Orthorhombic Ru3Ga2Al from first principles

The starting structure is a calculated one from the Alexandria database (agm005774249).

r2SCAN: meta-GGA DFT (our DFT code), gave the structure
HSE06: hybrid DFT (our DFT code), at the r2SCAN geometry
PBEsol: plane-wave DFT (our DFT code), relaxed for itself
PET-OMAD-S: machine-learned potential, relaxed for itself

Computing times, on virtual CPUs of a shared AMD EPYC server
Method | k-points | One run
r2SCAN (our DFT code) | 9×9×12 | 67 s on 1 CPU
r2SCAN (VASP) | 9×9×12 | not given
PBEsol (our DFT code) | 9×9×12 | 37 s on 1 CPU
r2SCAN+SOC (our DFT code) | 9×9×12 | 61 s on 2 CPUs
OFR2 (VASP) | 9×9×12 | not given
HSE06 (our DFT code) | 9×9×11 | 48 s on 8 CPUs
PET-OMAD-S | n/a | under 1 s on 1 CPU
One run is the wall time to compute the 6-atom cell from scratch, at fixed geometry with those k-points, plus any analysis of its bands, orbitals and charges, which differs between methods.

HSE06 tends to make a metal's bands too wide and its moments too large, so a GGA is often nearer to measurement. The density of states is a broadened average over interpolated bands, and can be 20% or more from the value at the Fermi level itself.

The crystal is orthorhombic (Cmmm). Its primitive cell in POSCAR format:
Ru3Ga2Al
1.0
2.1131 -6.3444 0
2.1131 6.3444 0
0 0 2.9981
Al Ga Ru
1 2 3
Direct
0.5 0.5 0.5
0.8353 0.1647 0.5
0.1647 0.8353 0.5
0 0 0
0.6677 0.3323 0
0.3323 0.6677 0

Property | r2SCAN | HSE06 | PBEsol | PET-OMAD-S
Formation energy (eV/atom) | −0.463 | n/a | −0.422 | −0.418
Volume per atom (Å³) | 13.40 | n/a | 13.29 | 13.27
Bulk modulus (GPa) | n/a | n/a | 227 | 207
Density of states at E_F (states/eV per atom) | 0.82 | 0.68 | 0.84 | n/a
Shear modulus (GPa) | n/a | n/a | 109 | 93
Debye temperature from elasticity (K) | n/a | n/a | 468 | 434
Highest phonon at Γ (cm⁻¹) | n/a | n/a | 328 | 327

It has no band gap in r2SCAN, and the states at the Fermi level are mainly Ru d. It has none in HSE06 either.

At 0 K, PBEsol finds no imaginary vibration at the zone centre.